Relaxed structures: CoAuC2Se2

Films of CoAuC2Se2 with (010) faces were cut to different thicknesses. Each has the bulk's composition, and bare surfaces. Indices refer to the conventional cell of the ordered crystal (Pc). The in-plane lattice was held at the bulk's, and all atoms relaxed.

The (010) surface of CoAuC2Se2 (Pc), 5.6 Å film, relaxed in PBE:
12
Lattice="5.4141 -0.0006 0 -0.0914 5.4215 0 0 0 16.8903" pbc="T T F"
Se 0.418 2.051 6.504
Se 2.01 4.908 6.77
Au 2.88 2.61 7.047
C 4.764 3.515 7.109
C 3.448 0.608 7.556
Co 5.109 5.301 7.698
Co 2.402 5.301 9.193
C 0.741 0.608 9.334
Au 0.173 2.611 9.844
C 2.057 3.515 9.782
Se 4.717 4.908 10.121
Se 3.125 2.051 10.386

The (010) surface of CoAuC2Se2 (Pc), 11.3 Å film, relaxed in PBE:
24
Lattice="5.4141 -0.0006 0 -0.0914 5.4215 0 0 0 22.5188" pbc="T T F"
Se 5.253 1.779 5.526
Se 1.487 4.675 5.504
Au 2.281 2.346 6.045
C 4.196 3.24 6.101
Co 4.57 4.982 6.424
C 2.874 0.248 6.535
Co 3.003 0.171 8.464
C 1.375 0.883 8.829
Se 5.231 5.149 8.756
C 2.615 3.815 8.86
Au 0.741 2.876 8.961
Se 3.724 2.401 9.479
Se 1.017 2.401 13.04
Au 3.448 2.876 13.558
C 4.082 0.883 13.69
C 5.322 3.815 13.659
Se 2.524 5.149 13.763
Co 0.296 0.171 14.055
C 0.167 0.248 15.984
Co 1.863 4.983 16.095
C 1.489 3.24 16.418
Au 4.988 2.346 16.473
Se 2.546 1.78 16.993
Se 4.194 4.674 17.015

The (010) surface of CoAuC2Se2 (Pc), 16.9 Å film, relaxed in PBE:
36
Lattice="5.4141 -0.0006 0 -0.0914 5.4215 0 0 0 28.1473" pbc="T T F"
Se 2.357 4.885 6.284
Se 0.456 2.03 6.387
Au 2.914 2.509 7.123
Co 5.133 5.304 7.413
C 4.91 3.319 7.505
C 3.358 0.353 7.724
C 0.611 0.378 9.032
C 2.035 3.55 9.355
Au 0.094 2.689 9.519
Co 2.392 5.361 9.475
Se 3.095 2.179 10.175
Se 4.681 5.052 10.384
Se 1.988 5.056 12.147
Se 0.4 2.187 12.222
Au 2.813 2.714 12.917
Co 5.114 5.411 12.978
C 4.806 3.515 13.226
C 3.314 0.489 13.423
C 0.607 0.49 14.724
C 2.099 3.516 14.921
Au 0.106 2.714 15.23
Co 2.407 5.411 15.169
Se 3.107 2.186 15.925
Se 4.695 5.056 16
Se 1.974 5.053 17.763
Se 0.388 2.18 17.972
Au 2.801 2.689 18.629
Co 5.099 5.361 18.672
C 4.742 3.55 18.792
C 3.318 0.378 19.116
C 0.651 0.353 20.423
C 2.203 3.32 20.642
Co 2.426 5.304 20.734
Au 0.207 2.509 21.024
Se 3.163 2.03 21.761
Se 5.064 4.885 21.863
